Relaxed structures: LaPd2Si2

The amount of Al in strained LaPd2Si2 was varied, by putting it in place of one Si atom in cells of 25 and 10 atoms. In each cell the atoms and the lattice normal to the strained plane relaxed.

LaPd2Si2 (I4/mmm), under +1.5% of biaxial strain in the (001) plane, relaxed in PBE (Quantum ESPRESSO):
{"group": "I4/mmm", "cell": {"a": 4.369, "c": 9.841}, "sites": [["La", "2a", 0, 0, 0], ["Pd", "4d", 0, 0.5, 0.25], ["Si", "4e", 0, 0, 0.3776]]}

Al substituting for Si in LaPd2Si2 (I4/mmm), under +1.5% of biaxial strain in the (001) plane, 10% Al, relaxed in PBE (Quantum ESPRESSO):
{"group": "I4", "cell": {"a": 9.769, "c": 9.903}, "sites": [["Al", "2a", 0, 0, 0.7667], ["La", "2a", 0, 0, 0.4011], ["La", "8c", 0.0991, 0.3019, 0.9005], ["Pd", "4b", 0, 0.5, 0.1515], ["Pd", "8c", 0.0991, 0.8011, 0.1508], ["Pd", "8c", 0.103, 0.7919, 0.6465], ["Si", "2a", 0, 0, 0.023], ["Si", "8c", 0.099, 0.2987, 0.2799], ["Si", "8c", 0.1009, 0.2998, 0.5238]]}

Al substituting for Si in LaPd2Si2 (I4/mmm), under +1.5% of biaxial strain in the (001) plane, 25% Al, relaxed in PBE (Quantum ESPRESSO):
10
Lattice="-2.1844 -2.1844 4.9824 2.1844 2.1844 4.9824 -4.3687 4.3687 0" pbc="T T T"
La 0 0 0.061
Si -2.184 2.184 1.273
Al 0 0 3.663
La -2.184 2.184 4.955
Si 0 0 6.217
Pd -2.176 0.071 7.454
Pd -4.297 2.193 7.454
Pd -0.071 2.176 7.454
Pd -2.193 4.297 7.454
Si -2.184 2.184 8.82
